Hexagonal MgHgI2 from first principles

The starting structure is a calculated one from the Alexandria database (agm005762931).

The geometry is from r2SCAN (our DFT code, 500 eV cutoff) under symmetry constraints. Values from PBEsol (our DFT code) and the machine-learned potential PET-OMat-S follow a separate relaxation.

Computing times, on virtual CPUs of a shared AMD EPYC server
Method | k-points | One run
r2SCAN (our DFT code) | 7×7×1 | 31 s on 1 CPU
PBEsol (our DFT code) | 7×7×1 | 15 s on 1 CPU
GLLB-SC (GPAW) | 7×7×1 | not given
MGGAC (VASP) | 7×7×1 | not given
HSE06 (VASP) | 4×4×1 | not given
DD-PBE0 (our DFT code) | 4×4×1 | 53 s on 1 CPU
PET-OMat-S | n/a | under 1 s on 1 CPU
One run is the wall time to compute the 8-atom cell from scratch, at fixed geometry with those k-points, plus any analysis of its bands, orbitals and charges, which differs between methods. One run of DD-PBE0 (our DFT code) leaves out the run for its permittivity.

Spin-orbit coupling is left out of the properties listed below, though the crystal holds Hg and I. The formation energy's elemental references include the I2 molecule.

data_MgHgI2
_symmetry_space_group_name_H-M 'P63/mmc'
_symmetry_Int_Tables_number 194
_cell_length_a 4.146
_cell_length_b 4.146
_cell_length_c 23.043
_cell_angle_alpha 90
_cell_angle_beta 90
_cell_angle_gamma 120
loop_
_atom_site_label
_atom_site_fract_x
_atom_site_fract_y
_atom_site_fract_z
Mg1 0 0 0
I1 0.3333 0.6667 0.0729
Hg1 0.3333 0.6667 0.25

Mg has 6 I at 2.92 Å.

Property | r2SCAN | PBEsol | PET-OMat-S
Band gap (eV) | 3.20 | 2.75 | n/a
Formation energy (eV/atom) | −0.960 | −0.850 | −0.869
Volume per atom (Å³) | 42.87 | 40.81 | 46.37
Harmonic-mean electron mass (m_e) | 0.445 | 0.439 | n/a
Harmonic-mean hole mass (m_e) | 1.41 | 1.37 | n/a
Long-wavelength refractive index | 1.86 | 1.96 | n/a

In r2SCAN the gap is indirect; the valence edge is mainly Hg s; the conduction edge is mainly Hg p and Mg s. GLLB-SC in the program GPAW disagrees on the band gap, giving 5.39 eV. The hybrid DD-PBE0 in our DFT code disagrees on the band gap, giving 4.20 eV.

At 0 K, r2SCAN finds a vibration that is very soft or unstable.